Relaxed structures: TaMoS3Se

Sheets with different numbers of (001) layers were taken from layered TaMoS3Se, stacked as in the bulk. Indices refer to the conventional cell of the ordered crystal (Pmc21). Each sheet stands free in vacuum, and its atoms and in-plane lattice relaxed.

TaMoS3Se (Pmc21), relaxed in rVV10:
{"group": "Pmc2_1", "cell": {"a": 3.332, "b": 5.777, "c": 12.522}, "sites": [["Mo", "2b", 0.5, 0.1644, 0.2523], ["S", "2a", 0, 0.333, 0.3732], ["S", "2b", 0.5, 0.1611, 0.8786], ["S", "2b", 0.5, 0.1623, 0.6273], ["Se", "2a", 0, 0.3321, 0.1154], ["Ta", "2a", 0, 0.3244, 0.7533]]}

A sheet of TaMoS3Se (Pmc21), 1 layer, relaxed in r2SCAN+D3(BJ):
6
Lattice="3.2953 0 0 0 5.7116 0 0 0 16.2957" pbc="T T F"
Se 0 3.813 6.529
S 1.648 0.929 6.677
Ta 0 1.846 8.23
Mo 1.648 4.776 8.207
S 0 3.813 9.699
S 1.648 0.918 9.775

A sheet of TaMoS3Se (Pmc21), 1 layer, relaxed in rVV10:
6
Lattice="3.3353 0 0 0 5.7806 0 0 0 16.2957" pbc="T T F"
Se 0 3.858 6.493
S 1.668 0.941 6.659
Ta 0 1.873 8.233
Mo 1.668 4.83 8.208
S 0 3.859 9.723
S 1.668 0.929 9.798

A sheet of TaMoS3Se (Pmc21), 2 layers, relaxed in r2SCAN+D3(BJ):
12
Lattice="3.2916 0 0 0 5.705 0 0 0 22.5564" pbc="T T F"
Se 0 3.81 6.546
S 1.646 0.925 6.692
Ta 0 1.846 8.244
Mo 1.646 4.768 8.229
S 0 3.805 9.717
S 1.646 0.917 9.788
Se 0 1.897 12.779
S 1.646 4.778 12.916
Mo 1.646 0.934 14.45
Ta 0 3.863 14.471
S 0 1.897 15.945
S 1.646 4.787 16.019

A sheet of TaMoS3Se (Pmc21), 2 layers, relaxed in rVV10:
12
Lattice="3.3334 0 0 0 5.7785 0 0 0 22.5564" pbc="T T F"
Se 0 3.857 6.488
S 1.667 0.936 6.65
Ta 0 1.873 8.223
Mo 1.667 4.824 8.208
S 0 3.852 9.72
S 1.667 0.927 9.789
Se 0 1.925 12.766
S 1.667 4.841 12.92
Mo 1.667 0.952 14.475
Ta 0 3.91 14.498
S 0 1.924 15.992
S 1.667 4.851 16.066
